Computed properties of ZrTaS2Te2 (P3m1)

The starting structure is that of ZrTaTe4 (P-3m1), with 1/2 of the Te replaced by S in one ordered arrangement.

The geometry is from r2SCAN+D3(BJ) (VASP, 450 eV cutoff) under symmetry constraints. Values from rev-vdW-DF2 (VASP) follow a separate relaxation.

Computing times, on virtual CPUs of a shared Intel Xeon server
Method | k-points | One run
r2SCAN+D3(BJ) (VASP) | 11×11×3 | not given
r2SCAN+D3(BJ) (GPAW) | 11×11×3 | 1.9 min on 6 CPUs
rev-vdW-DF2 (VASP) | 11×11×3 | not given
r2SCAN (VASP) | 11×11×3 | not given
One run is the wall time to compute the 6-atom cell from scratch, at fixed geometry with those k-points, plus any analysis of its bands, orbitals and charges, which differs between methods.

The formation energy's elemental references include the S8 molecule. The density of states is a broadened average over interpolated bands, and can be 20% or more from the value at the Fermi level itself. The k-mesh alone can make changes of about 3% in the density of states, so its trend here is hardly resolved.

Property | Method and value
Formation energy (eV/atom) | r2SCAN+D3(BJ) gives −1.083, rev-vdW-DF2 gives −0.980
Volume per atom (Å³) | r2SCAN+D3(BJ) gives 24.73, rev-vdW-DF2 gives 24.24
Density of states at E_F (states/eV per atom) | r2SCAN+D3(BJ) gives 0.55, rev-vdW-DF2 gives 0.59

It has no band gap in r2SCAN+D3(BJ).

Trigonal, P3m1 (No. 156), with a = 3.663 Å, c = 12.767 Å
S 1b (1/3, 2/3, 0.8823), 1b (1/3, 2/3, 0.3758)
Zr 1a (0, 0, 0.4849)
Te 1c (2/3, 1/3, 0.6389), 1c (2/3, 1/3, 0.1316)
Ta 1a (0, 0, 0.9866)